Computed properties of Li4In2GaSb (R-3m)

This crystal was modelled from Li4In2GaBi (R-3m; itself made from Li2InPb by substitution) by replacing Bi by Sb.

How was it computed?
Structure relaxed by PBEsol in the program GPAW. Relaxed separately: the machine-learned potential MACE-MPA-0.

Computing times, on virtual CPUs of a shared server
Method | k-points | One run
PBEsol (GPAW) | 9×9×9 | 5.8 min on 4 CPUs
rSCAN (VASP) | 9×9×9 | not given
MACE-MPA-0 | n/a | under 1 s on 1 CPU
One run is the wall time to compute the 8-atom cell from scratch, at fixed geometry with those k-points, plus any analysis of its bands, orbitals and charges, which differs between methods.

A machine-learned potential finds that this structure, once disturbed, distorts and gains at least 14 meV per atom. The density of states is a broadened average over interpolated bands, and can be 20% or more from the value at the Fermi level itself. The k-mesh alone can make changes of about 3% in the density of states, so its trend here is hardly resolved.

Where are the atoms?
The crystal is trigonal (R-3m). Its primitive cell in fractional coordinates:
a, b, c = 4.681, 4.681, 8.221 Å; α, β, γ = 106.54°, 90°, 60°
Li 0.3754 0.2491 0.8737
Li 0.1226 0.7548 0.6322
Li 0.8774 0.2452 0.3678
Li 0.6246 0.7509 0.1263
Ga 0.5 0 0.5
In 0.7594 0.4813 0.7219
In 0.2406 0.5187 0.2781
Sb 0 0 0

What is known of its stability?
At 0 K, MACE-MPA-0 finds it unstable, with imaginary vibration in a supercell of 64 atoms (down to 49i cm⁻¹).

What does the calculation predict?
Formation energy (eV/atom): PBEsol gives −0.323, MACE-MPA-0 gives −0.316
Volume per atom (Å³): PBEsol gives 18.42, MACE-MPA-0 gives 19.30
Bulk modulus (GPa): MACE-MPA-0 gives 30
Density of states at E_F (states/eV per atom): PBEsol gives 0.31

It has no band gap in PBEsol.